Crystal record: PdCu4Au2 (P-4m2)

This crystal was built from PdAu6 (P4/mmm) by replacing 66.7% of the Au by Cu in an ordered pattern.

The geometry is from r2SCAN (VASP, 500 eV cutoff) under symmetry constraints. Values from PBEsol (VASP) and the machine-learned potential PET-MAD-S 1.6 follow a separate relaxation.

Computing times, on virtual CPUs of a shared Intel Xeon server
Method | k-points | One run
r2SCAN (VASP) | 10×10×5 | not given
r2SCAN (GPAW) | 10×10×5 | 3 min on 8 CPUs
PBEsol (VASP) | 10×10×5 | not given
rSCAN (VASP) | 10×10×5 | not given
TASK (VASP) | 10×10×5 | not given
PET-MAD-S 1.6 | n/a | under 1 s on 1 CPU
One run is the wall time to compute the 7-atom cell from scratch, at fixed geometry with those k-points, plus any analysis of its bands, orbitals and charges, which differs between methods.

The density of states is a broadened average over interpolated bands, and can be 20% or more from the value at the Fermi level itself.

{"space_group": "P-4m2 (No. 115)", "abc_angstrom": [3.743, 3.743, 7.389], "angles": [90, 90, 90], "sites": [["Pd", "1a", 0, 0, 0], ["Cu", "1d", 0, 0, 0.5], ["Cu", "1b", 0.5, 0.5, 0], ["Cu", "2g", 0.5, 0, 0.2623], ["Au", "2g", 0, 0.5, 0.2724]]}

At 0 K, PET-MAD-S 1.6 finds no imaginary vibration in a supercell of 28 atoms.

Method | Formation energy (eV/atom) | Volume per atom (Å³) | Bulk modulus (GPa) | Density of states within 0.4 eV of E_F (states/eV per atom)
r2SCAN | 0.010 | 14.79 | n/a | 0.29
PBEsol | 0.038 | 14.46 | n/a | 0.31
PET-MAD-S 1.6 | 0.033 | 14.74 | 128 | n/a

It has no band gap in r2SCAN.